Relaxed structures: BiNbO4

In BiNbO4, a fraction x of the Nb atoms was replaced by Ta. Every composition used one cell of 12 atoms with 2 of these sites, and the atoms and the lattice relaxed.

BiNbO4 (C2/c), relaxed in r2SCAN+D3(BJ):
{"group": "C2/c", "cell": {"a": 7.146, "b": 11.204, "c": 5.092, "beta": 129.91}, "sites": [["Bi", "4e", 0, 0.1346, 0.75], ["Nb", "4e", 0, 0.4004, 0.25], ["O", "8f", 0.1529, 0.2919, 0.1612], ["O", "8f", 0.2312, 0.468, 0.7012]]}

Bi2TaNbO8 (C2), relaxed in PBEsol:
{"group": "C2", "cell": {"a": 7.088, "b": 11.176, "c": 5.056, "beta": 128.78}, "sites": [["Bi", "2a", 0, 0.1387, 0], ["Bi", "2b", 0, 0.8601, 0.5], ["Nb", "2b", 0, 0.4055, 0.5], ["O", "4c", 0.1496, 0.2922, 0.4083], ["O", "4c", 0.1497, 0.7085, 0.9086], ["O", "4c", 0.2223, 0.4695, 0.9573], ["O", "4c", 0.2283, 0.5314, 0.4606], ["Ta", "2a", 0, 0.5927, 0]]}

Bi2TaNbO8 (C2), relaxed in r2SCAN+D3(BJ):
{"group": "C2", "cell": {"a": 7.104, "b": 11.168, "c": 5.055, "beta": 128.81}, "sites": [["Bi", "2a", 0, 0.86, 0], ["Bi", "2b", 0, 0.1384, 0.5], ["Nb", "2a", 0, 0.4042, 0], ["O", "4c", 0.1507, 0.7087, 0.4096], ["O", "4c", 0.1509, 0.2918, 0.909], ["O", "4c", 0.2216, 0.4687, 0.4553], ["O", "4c", 0.2278, 0.5324, 0.9585], ["Ta", "2b", 0, 0.594, 0.5]]}

BiTaO4 (C2/c), relaxed in r2SCAN:
{"group": "C2/c", "cell": {"a": 7.106, "b": 11.193, "c": 5.042, "beta": 127.92}, "sites": [["Bi", "4e", 0, 0.1439, 0.25], ["O", "8f", 0.1484, 0.2918, 0.6565], ["O", "8f", 0.2189, 0.468, 0.2095], ["Ta", "4e", 0, 0.4089, 0.75]]}
